Crystal record: Be4Zn6SeS3Te6 (Pm)

Be4Zn6SeS3Te6 was derived from Mg2Zn3Se2Te3 (R3m; itself made from ZnTe by substitution) by replacing Mg by Be, then replacing 75% of the Se by S in an ordered pattern.

The geometry is from PBE (420 eV cutoff) under symmetry constraints. Values from the machine-learned potential PET-MAD-S 1.6 follow a separate relaxation.

Computing times, on virtual CPUs of a shared Intel Xeon (Granite Rapids) server
Method | k-points | One run
PBE | 5×3×1 | 3.6 min on 1 CPU
PET-MAD-S 1.6 | n/a | under 1 s on 1 CPU
One run is the wall time to compute the 20-atom cell from scratch, at fixed geometry with those k-points, plus any analysis of its bands, orbitals and charges, which differs between methods.

Spin-orbit coupling is left out of the properties listed below, though the crystal holds Te. The formation energy's elemental references include the S8 molecule.

The crystal is monoclinic (Pm). Its primitive cell in POSCAR format:
Be4Zn6SeS3Te6
1.0
-2.0284 3.5134 0
6.0652 3.5018 -0.0029
-2.0158 -1.1638 -16.5018
Be Zn S Se Te
4 6 3 1 6
Direct
0 0.6908 0.1021
0.5 0.2126 0.1017
0.5 0.5878 0.2675
0 0.0918 0.2742
0 0.4949 0.4799
0.5 0.9911 0.481
0 0.9011 0.7074
0.5 0.4026 0.705
0.5 0.8124 0.9349
0 0.3106 0.9316
0.5 0.5439 0.14
0.5 0.1619 0.9758
0 0.6568 0.9771
0 0.0485 0.14
0 0.4421 0.3204
0.5 0.9383 0.3216
0 0.849 0.5485
0.5 0.3487 0.546
0.5 0.7572 0.7741
0 0.2581 0.7714

At 0 K, PET-MAD-S 1.6 finds no imaginary vibration in a supercell of 80 atoms. Its PBE energy of mixing from Be2Zn3Se2Te3 and Be2Zn3S2Te3 in the Cm structure is −4 meV/atom.

Property | Method and value
Band gap (eV) | PBE gives 0.53
Formation energy (eV/atom) | PBE gives −0.514, PET-MAD-S 1.6 gives −0.667
Volume per atom (Å³) | PBE gives 23.44, PET-MAD-S 1.6 gives 22.88
Bulk modulus (GPa) | PET-MAD-S 1.6 gives 57

In PBE the gap is direct in this ordered cell; the valence edge is mainly Te p.